Relaxed structures: Hf3Ti3Ni4Zn2

The Hf and Ti atoms of Hf3Ti3Ni4Zn2 were arranged in different patterns on the sites that they share. All patterns used one cell of 12 atoms with 6 of these sites, and the atoms and the lattice relaxed.

Hf3Ti3Ni4Zn2 (I4/mmm), I4/mmm order with 100% unlike pairs, unstable to distortion according to a learned potential, relaxed in r2SCAN (VASP):
{"group": "I4/mmm", "cell": {"a": 4.38, "c": 19.016}, "sites": [["Hf", "2a", 0, 0, 0], ["Hf", "4e", 0, 0, 0.3401], ["Ni", "8g", 0, 0.5, 0.0812], ["Ti", "2b", 0, 0, 0.5], ["Ti", "4e", 0, 0, 0.1599], ["Zn", "4d", 0, 0.5, 0.25]]}

Hf3Ti3Ni4Zn2 (I4/mmm), I4/mmm order with 100% unlike pairs, unstable to distortion according to a learned potential, relaxed in PBEsol (VASP):
{"group": "I4/mmm", "cell": {"a": 4.356, "c": 18.851}, "sites": [["Hf", "2a", 0, 0, 0], ["Hf", "4e", 0, 0, 0.3401], ["Ni", "8g", 0, 0.5, 0.0811], ["Ti", "2b", 0, 0, 0.5], ["Ti", "4e", 0, 0, 0.1595], ["Zn", "4d", 0, 0.5, 0.25]]}

Hf3Ti3Ni4Zn2 (I4mm), I4mm order with 78% unlike pairs, unstable to distortion according to a learned potential, relaxed in PBEsol (VASP):
{"group": "I4mm", "cell": {"a": 4.344, "c": 18.976}, "sites": [["Hf", "2a", 0, 0, 0.0022], ["Hf", "2a", 0, 0, 0.6575], ["Hf", "2a", 0, 0, 0.8399], ["Ni", "4b", 0, 0.5, 0.0808], ["Ni", "4b", 0, 0.5, 0.4194], ["Ti", "2a", 0, 0, 0.1619], ["Ti", "2a", 0, 0, 0.3411], ["Ti", "2a", 0, 0, 0.4972], ["Zn", "4b", 0, 0.5, 0.2498]]}

Hf3Ti3Ni4Zn2 (I4/mmm), I4/mmm order with 78% unlike pairs, unstable to distortion according to a learned potential, relaxed in r2SCAN (VASP):
{"group": "I4/mmm", "cell": {"a": 4.364, "c": 19.166}, "sites": [["Hf", "2a", 0, 0, 0], ["Hf", "4e", 0, 0, 0.1625], ["Ni", "8g", 0, 0.5, 0.0813], ["Ti", "2b", 0, 0, 0.5], ["Ti", "4e", 0, 0, 0.3435], ["Zn", "4d", 0, 0.5, 0.25]]}

Hf3Ti3Ni4Zn2 (I4/mmm), I4/mmm order with 78% unlike pairs, unstable to distortion according to a learned potential, relaxed in PBEsol (VASP):
{"group": "I4/mmm", "cell": {"a": 4.322, "c": 19.164}, "sites": [["Hf", "2a", 0, 0, 0], ["Hf", "4e", 0, 0, 0.162], ["Ni", "8g", 0, 0.5, 0.0808], ["Ti", "2b", 0, 0, 0.5], ["Ti", "4e", 0, 0, 0.3438], ["Zn", "4d", 0, 0.5, 0.25]]}

Hf3Ti3Ni4Zn2 (I4mm), I4mm order with 44% unlike pairs, unstable to distortion according to a learned potential, relaxed in r2SCAN (VASP):
{"group": "I4mm", "cell": {"a": 4.229, "c": 20.363}, "sites": [["Hf", "2a", 0, 0, 0.3424], ["Hf", "2a", 0, 0, 0.6548], ["Hf", "2a", 0, 0, 0.845], ["Ni", "4b", 0, 0.5, 0.0696], ["Ni", "4b", 0, 0.5, 0.433], ["Ti", "2a", 0, 0, 0.0024], ["Ti", "2a", 0, 0, 0.1554], ["Ti", "2a", 0, 0, 0.5001], ["Zn", "4b", 0, 0.5, 0.2474]]}

Hf3Ti3Ni4Zn2 (I4mm), I4mm order with 44% unlike pairs, unstable to distortion according to a learned potential, relaxed in PBEsol (VASP):
{"group": "I4mm", "cell": {"a": 4.191, "c": 20.315}, "sites": [["Hf", "2a", 0, 0, 0.3428], ["Hf", "2a", 0, 0, 0.6545], ["Hf", "2a", 0, 0, 0.8452], ["Ni", "4b", 0, 0.5, 0.0695], ["Ni", "4b", 0, 0.5, 0.4332], ["Ti", "2a", 0, 0, 0.0023], ["Ti", "2a", 0, 0, 0.1547], ["Ti", "2a", 0, 0, 0.5004], ["Zn", "4b", 0, 0.5, 0.2473]]}
